Relaxed structures: Al4P3As

In Al4P3As, a fraction x of the As atoms was replaced by Sb. Every composition used one cell of 16 atoms with 2 of these sites, and the atoms and the lattice relaxed.

Al4P3As (R3m), relaxed in PBEsol (VASP):
{"group": "R3m", "cell": {"a": 3.918, "c": 38.093}, "sites": [["Al", "3a", 0, 0, 0.0007], ["Al", "3a", 0, 0, 0.252], ["Al", "3a", 0, 0, 0.4982], ["Al", "3a", 0, 0, 0.7495], ["As", "3a", 0, 0, 0.1876], ["P", "3a", 0, 0, 0.4361], ["P", "3a", 0, 0, 0.6873], ["P", "3a", 0, 0, 0.9385]]}

Al4P3Sb (R3m), relaxed in PBEsol (VASP):
{"group": "R3m", "cell": {"a": 3.997, "c": 39.032}, "sites": [["Al", "3a", 0, 0, 0.252], ["Al", "3a", 0, 0, 0.5065], ["Al", "3a", 0, 0, 0.7437], ["Al", "3a", 0, 0, 0.9979], ["P", "3a", 0, 0, 0.0587], ["P", "3a", 0, 0, 0.3128], ["P", "3a", 0, 0, 0.567], ["Sb", "3a", 0, 0, 0.8114]]}
